Relaxed structures: K2SeBr6

A uniaxial stress strained K2SeBr6 along [111]. Positive strain is tensile. The atoms and the rest of the lattice relaxed, so that the only stress is the imposed one.

K2SeBr6 (Fm-3m), -2% uniaxial strain along [111], relaxed in r2SCAN (VASP):
{"group": "R-3m", "cell": {"a": 7.457, "c": 17.808}, "sites": [["Br", "18h", 0.0066, 0.5033, 0.7496], ["K", "6c", 0, 0, 0.2508], ["Se", "3a", 0, 0, 0]]}

K2SeBr6 (Fm-3m), -2% uniaxial strain along [111], relaxed in PBE (GPAW):
{"group": "R-3m", "cell": {"a": 7.59, "c": 18.116}, "sites": [["Br", "18h", 0.0096, 0.5048, 0.7491], ["K", "6c", 0, 0, 0.2506], ["Se", "3a", 0, 0, 0]]}

K2SeBr6 (Fm-3m), -1% uniaxial strain along [111], relaxed in r2SCAN (VASP):
{"group": "R-3m", "cell": {"a": 7.437, "c": 17.99}, "sites": [["Br", "18h", 0.0061, 0.503, 0.7491], ["K", "6c", 0, 0, 0.2504], ["Se", "3a", 0, 0, 0]]}

K2SeBr6 (Fm-3m), -1% uniaxial strain along [111], relaxed in PBE (GPAW):
{"group": "R-3m", "cell": {"a": 7.567, "c": 18.301}, "sites": [["Br", "18h", 0.009, 0.5045, 0.7485], ["K", "6c", 0, 0, 0.2502], ["Se", "3a", 0, 0, 0]]}

K2SeBr6 (Fm-3m), +1% uniaxial strain along [111], relaxed in r2SCAN (VASP):
{"group": "R-3m", "cell": {"a": 7.401, "c": 18.353}, "sites": [["Br", "18h", 0.0052, 0.5026, 0.748], ["K", "6c", 0, 0, 0.2498], ["Se", "3a", 0, 0, 0]]}

K2SeBr6 (Fm-3m), +1% uniaxial strain along [111], relaxed in PBE (GPAW):
{"group": "R-3m", "cell": {"a": 7.529, "c": 18.67}, "sites": [["Br", "18h", 0.0079, 0.504, 0.7473], ["K", "6c", 0, 0, 0.2501], ["Se", "3a", 0, 0, 0]]}

K2SeBr6 (Fm-3m), +2% uniaxial strain along [111], relaxed in r2SCAN (VASP):
{"group": "R-3m", "cell": {"a": 7.386, "c": 18.535}, "sites": [["Br", "18h", 0.0049, 0.5024, 0.7475], ["K", "6c", 0, 0, 0.2498], ["Se", "3a", 0, 0, 0]]}

K2SeBr6 (Fm-3m), +2% uniaxial strain along [111], relaxed in PBE (GPAW):
{"group": "R-3m", "cell": {"a": 7.513, "c": 18.855}, "sites": [["Br", "18h", 0.0075, 0.5037, 0.7467], ["K", "6c", 0, 0, 0.2504], ["Se", "3a", 0, 0, 0]]}

K2SeBr6 (Fm-3m), +2% uniaxial strain along [111], other dimensions held, relaxed in r2SCAN (VASP):
{"group": "R-3m", "cell": {"a": 7.418, "c": 18.535}, "sites": [["Br", "18h", 0.0058, 0.5029, 0.7475], ["K", "6c", 0, 0, 0.2498], ["Se", "3a", 0, 0, 0]]}

K2SeBr6 (Fm-3m), +2% uniaxial strain along [111], other dimensions held, relaxed in PBE (GPAW):
{"group": "R-3m", "cell": {"a": 7.547, "c": 18.855}, "sites": [["Br", "18h", 0.0086, 0.5043, 0.7467], ["K", "6c", 0, 0, 0.2504], ["Se", "3a", 0, 0, 0]]}
